Relaxed structures: URhAl

In URhAl, one Rh atom in 9 (next to 6 Al and 3 U) was replaced by Ni, Ag or Ir. All runs used one cell of 27 atoms, in which the atoms and the lattice relaxed.

URhAl (P-62m), spin-polarized, relaxed in PBEsol:
{"group": "P-62m", "cell": {"a": 6.71, "c": 4.135}, "sites": [["Al", "3g", 0, 0.235, 0.5], ["Rh", "1a", 0, 0, 0], ["Rh", "2d", "1/3", "2/3", 0.5], ["U", "3f", 0, 0.5733, 0]]}

URhAl (started in P-62m), spin-polarized, relaxed in r2SCAN:
{"group": "P31m", "cell": {"a": 6.833, "c": 4.174}, "sites": [["Al", "3c", 0, 0.232, 0], ["Rh", "1a", 0, 0, 0.4999], ["Rh", "2b", "1/3", "2/3", 0], ["U", "3c", 0, 0.5706, 0.5]]}

Ni substituting for Rh (next to 6 Al and 3 U) in URhAl (P-62m), 1 in 9, spin-polarized, relaxed in PBEsol:
{"group": "R3m", "cell": {"a": 11.638, "c": 12.291}, "sites": [["Al", "9b", 0.1558, 0.0779, 0.3309], ["Al", "9b", 0.1558, 0.0779, 0.0033], ["Al", "9b", 0.1568, 0.0784, 0.6657], ["Ni", "3a", 0, 0, 0.167], ["Rh", "3a", 0, 0, 0.4987], ["Rh", "3a", 0, 0, 0.8342], ["Rh", "18c", 0.0002, 0.3339, 0.6667], ["U", "9b", 0.0487, 0.5243, 0.166], ["U", "9b", 0.0511, 0.5256, 0.5009], ["U", "9b", 0.0512, 0.5256, 0.8331]]}

Ni substituting for Rh (next to 6 Al and 3 U) in URhAl (P-62m), 1 in 9, spin-polarized, relaxed in r2SCAN (doubtful):
{"group": "R3m", "cell": {"a": 11.906, "c": 12.359}, "sites": [["Al", "9b", 0.153, 0.0765, 0.0045], ["Al", "9b", 0.1532, 0.0766, 0.3304], ["Al", "9b", 0.154, 0.077, 0.6654], ["Ni", "3a", 0, 0, 0.1675], ["Rh", "3a", 0, 0, 0.4978], ["Rh", "3a", 0, 0, 0.8343], ["Rh", "18c", 0.0011, 0.3342, 0.666], ["U", "9b", 0.0462, 0.5231, 0.1668], ["U", "9b", 0.0471, 0.5235, 0.8327], ["U", "9b", 0.0507, 0.5253, 0.5015]]}

Ag substituting for Rh (next to 6 Al and 3 U) in URhAl (P-62m), 1 in 9, spin-polarized, relaxed in PBEsol:
{"group": "R3m", "cell": {"a": 11.713, "c": 12.367}, "sites": [["Ag", "3a", 0, 0, 0.1654], ["Al", "9b", 0.1559, 0.0779, 0.6686], ["Al", "9b", 0.1582, 0.0791, 0.3351], ["Al", "9b", 0.1599, 0.08, 0.9959], ["Rh", "3a", 0, 0, 0.5], ["Rh", "3a", 0, 0, 0.8338], ["Rh", "18c", 0, 0.3338, 0.0002], ["U", "9b", 0.0392, 0.5196, 0.8342], ["U", "9b", 0.0485, 0.5243, 0.4998], ["U", "9b", 0.0515, 0.5257, 0.1663]]}

Ag substituting for Rh (next to 6 Al and 3 U) in URhAl (P-62m), 1 in 9, spin-polarized, relaxed in r2SCAN (doubtful):
{"group": "R3m", "cell": {"a": 11.964, "c": 12.474}, "sites": [["Ag", "3a", 0, 0, 0.1661], ["Al", "9b", 0.1533, 0.0767, 0.6674], ["Al", "9b", 0.1564, 0.0782, 0.3369], ["Al", "9b", 0.1575, 0.0787, 0.9957], ["Rh", "3a", 0, 0, 0.4999], ["Rh", "3a", 0, 0, 0.8326], ["Rh", "18c", 0.0001, 0.3336, 0.9994], ["U", "9b", 0.0395, 0.5197, 0.8348], ["U", "9b", 0.0473, 0.5237, 0.1658], ["U", "9b", 0.0474, 0.5237, 0.5009]]}

Ir substituting for Rh (next to 6 Al and 3 U) in URhAl (P-62m), 1 in 9, spin-polarized, relaxed in PBEsol:
{"group": "R3m", "cell": {"a": 11.629, "c": 12.406}, "sites": [["Al", "9b", 0.1567, 0.0783, 0.6667], ["Al", "9b", 0.1568, 0.0784, 0.9996], ["Al", "9b", 0.1568, 0.0784, 0.3337], ["Ir", "3a", 0, 0, 0.1666], ["Rh", "3a", 0, 0, 0.5], ["Rh", "3a", 0, 0, 0.8334], ["Rh", "18c", 0.0001, 0.3335, 0.3333], ["U", "9b", 0.0488, 0.5244, 0.1668], ["U", "9b", 0.0489, 0.5245, 0.8333], ["U", "9b", 0.0489, 0.5245, 0.4999]]}
